Orthorhombic CaPtAl from first principles

The starting structure is a calculated one from the Alexandria database (agm002134473).

We optimised the atoms and lattice with plane-wave r2SCAN in our DFT code, keeping the symmetry. We then ran the hybrid HSE06 (our DFT code) on the result. For comparison we relaxed it with PBEsol (our DFT code) and the machine-learned potential MACE-MPA-0.

Computing times, on virtual CPUs of a shared AMD EPYC server
Method | k-points | One run
r2SCAN (our DFT code) | 5×4×5 | 60 s on 1 CPU
r2SCAN (VASP) | 5×4×5 | not given
PBEsol (our DFT code) | 5×4×5 | 33 s on 1 CPU
r2SCAN+SOC (our DFT code) | 5×4×5 | 59 s on 2 CPUs
HSE06 (our DFT code) | 5×4×5 | 56 s on 4 CPUs
MACE-MPA-0 | n/a | under 1 s on 1 CPU
One run is the wall time to compute the 12-atom cell from scratch, at fixed geometry with those k-points, plus any analysis of its bands, orbitals and charges, which differs between methods.

HSE06 tends to make a metal's bands too wide and its moments too large, so a GGA is often nearer to measurement. The density of states is a broadened average over interpolated bands, and can be 20% or more from the value at the Fermi level itself.

Property | r2SCAN | HSE06 | PBEsol | MACE-MPA-0
Formation energy (eV/atom) | −1.025 | n/a | −0.925 | −0.950
Volume per atom (Å³) | 20.79 | n/a | 20.37 | 21.10
Bulk modulus (GPa) | n/a | n/a | 78 | 67
Density of states within 0.4 eV of E_F (states/eV per atom) | 0.44 | 0.38 | 0.47 | n/a
Shear modulus (GPa) | n/a | n/a | 34 | 31
Debye temperature from elasticity (K) | n/a | n/a | 265 | 255
Highest phonon at Γ (cm⁻¹) | n/a | n/a | 368 | 328

It has no band gap in r2SCAN. It has none in HSE06 either.

At 0 K, PBEsol finds no imaginary vibration at the zone centre.

The crystal is orthorhombic (Pbcm). Its primitive cell in extended XYZ format, in Å:
12
Lattice="5.8593 0 0 0 7.5189 0 0 0 5.6632" pbc="T T T"
Al 3.418 1.88 0
Al 2.442 5.639 0
Al 2.442 5.639 2.832
Al 3.418 1.88 2.832
Ca 0.797 0.716 1.416
Ca 5.063 6.803 4.247
Ca 0.797 3.043 4.247
Ca 5.063 4.475 1.416
Pt 2.061 3.582 1.416
Pt 3.798 3.937 4.247
Pt 2.061 0.178 4.247
Pt 3.798 7.341 1.416